Relaxed structures: Ga2Al5P5As2

One point defect at a time was put into Ga2Al5P5As2: As-on-Al antisite (site 2 of 5); Al vacancy (site 5 of 5). The perfect cell has 28 atoms. Its lattice was held, and the atoms relaxed.

Ga2Al5P5As2 (Cm), relaxed in PBEsol:
{"group": "Cm", "cell": {"a": 16.999, "b": 3.908, "c": 9.559, "beta": 111.94}, "sites": [["Al", "2a", 0.143, 0, 0.4196], ["Al", "2a", 0.2193, 0.5, 0.146], ["Al", "2a", 0.2882, 0, 0.8607], ["Al", "2a", 0.3565, 0.5, 0.5725], ["Al", "2a", 0.4297, 0, 0.2888], ["As", "2a", 0.0718, 0.5, 0.9671], ["As", "2a", 0.1426, 0, 0.675], ["Ga", "2a", 0.0669, 0.5, 0.7094], ["Ga", "2a", 0.4966, 0.5, 0.0028], ["P", "2a", 0.2153, 0.5, 0.3909], ["P", "2a", 0.2886, 0, 0.1089], ["P", "2a", 0.3567, 0.5, 0.8216], ["P", "2a", 0.4257, 0, 0.5346], ["P", "2a", 0.4992, 0.5, 0.2519]]}

A neutral As-on-Al antisite (site 2 of 5) in Ga2Al5P5As2 (Cm), 28-atom cell, relaxed in PBEsol:
28
Lattice="0 -7.8166 0 8.4993 -1.9542 0.0037 -3.5748 -3.9083 8.8654" pbc="T T T"
Ga 0.058 -7.805 0.003
Ga 0.07 -3.924 0.01
As 7.147 -7.815 0.308
As 7.178 -3.914 0.301
Al 3.111 -5.863 1.24
Al 3.116 -1.955 1.24
P 1.815 -7.821 1.572
P 1.821 -3.905 1.575
Ga 6.29 -7.821 2.575
Ga 6.319 -3.905 2.576
As 4.906 -9.778 2.899
As 4.911 -5.856 2.895
Al 0.931 -7.829 3.776
Al 0.906 -3.892 3.763
P -0.359 -5.865 4.013
P -0.402 -9.763 4.116
Al 3.973 -9.787 5.149
Al 3.969 -5.844 5.144
P 2.669 -7.817 5.398
P 2.628 -3.905 5.384
Al -1.323 -9.77 6.302
As -1.36 -5.865 6.302
P 5.769 -9.879 6.666
P 5.77 -5.755 6.661
Al 1.734 -11.709 7.564
Al 1.744 -7.832 7.572
P 0.417 -9.768 7.905
P 0.497 -5.864 7.957

A neutral As-on-Al antisite (site 2 of 5) in Ga2Al5P5As2 (Cm), 28-atom cell, relaxed in r2SCAN:
28
Lattice="0 -7.8257 0 8.5145 -1.9564 0.0032 -3.5818 -3.9128 8.8792" pbc="T T T"
Ga 0.053 -7.813 0.004
Ga 0.07 -3.927 0.011
As 7.159 -7.821 0.309
As 7.191 -3.92 0.303
Al 3.117 -5.87 1.239
Al 3.125 -1.957 1.245
P 1.82 -7.832 1.573
P 1.827 -3.908 1.578
Ga 6.3 -7.829 2.576
Ga 6.327 -3.911 2.581
As 4.916 -9.788 2.905
As 4.916 -5.864 2.896
Al 0.931 -7.84 3.779
Al 0.908 -3.897 3.768
P -0.356 -5.873 4.008
P -0.406 -9.777 4.126
Al 3.974 -5.851 5.146
Al 3.98 -9.798 5.153
P 2.671 -7.827 5.406
P 2.632 -3.909 5.391
Al -1.33 -9.781 6.315
As -1.359 -5.87 6.315
P 5.774 -9.892 6.675
P 5.769 -5.755 6.67
Al 1.741 -11.723 7.577
Al 1.753 -7.843 7.586
P 0.418 -9.781 7.915
P 0.512 -5.873 7.982

A neutral Al vacancy (site 5 of 5) in Ga2Al5P5As2 (Cm), 28-atom cell, spin-polarized, relaxed in PBEsol:
27
Lattice="0 -7.8166 0 8.4993 -1.9542 0.0037 -3.5748 -3.9083 8.8654" pbc="T T T"
Ga 0.146 -7.812 0.005
Ga 0.183 -3.935 0.03
As 7.185 -7.814 0.294
As 7.195 -3.929 0.33
Al 3.133 -1.953 1.225
P 1.896 -7.788 1.57
P 1.919 -3.934 1.614
Ga 6.266 -7.743 2.556
Ga 6.248 -3.98 2.596
As 4.631 -5.863 2.663
As 4.936 -9.758 2.888
Al 0.891 -7.812 3.736
Al 0.933 -3.888 3.768
P -0.437 -9.78 4.139
P -0.421 -5.83 4.098
Al 3.962 -5.865 5.09
Al 3.995 -9.764 5.157
P 2.63 -7.826 5.396
P 2.664 -3.898 5.41
Al -1.328 -5.86 6.302
Al -1.315 -9.775 6.376
P -2.648 -7.813 6.647
P 5.826 -5.868 6.601
Al 1.699 -11.68 7.589
Al 1.698 -7.874 7.609
P 0.446 -5.865 7.89
P 0.371 -9.784 8.049

A neutral Al vacancy (site 5 of 5) in Ga2Al5P5As2 (Cm), 28-atom cell, spin-polarized, relaxed in r2SCAN (doubtful):
27
Lattice="0 -7.8257 0 8.5145 -1.9564 0.0032 -3.5818 -3.9128 8.8792" pbc="T T T"
Ga 0.128 -7.823 0.012
Ga 0.14 -3.921 0.02
As 7.195 -7.825 0.296
As 7.189 -3.917 0.31
Al 3.128 -1.955 1.232
P 1.848 -7.841 1.59
P 1.859 -3.898 1.598
Ga 6.315 -7.812 2.565
Ga 6.303 -3.924 2.579
As 4.85 -5.872 2.85
As 4.926 -9.775 2.892
Al 0.9 -7.832 3.757
Al 0.921 -3.904 3.768
P -0.432 -9.793 4.143
P -0.409 -5.857 4.122
Al 3.956 -5.873 5.145
Al 3.996 -9.777 5.16
P 2.635 -7.838 5.41
P 2.655 -3.9 5.412
Al -1.377 -9.785 6.338
Al -1.347 -5.867 6.31
P 5.825 -5.88 6.634
P -2.674 -7.816 6.653
Al 1.726 -11.737 7.603
Al 1.714 -7.829 7.61
P 0.421 -9.788 7.877
P 0.418 -5.865 7.907
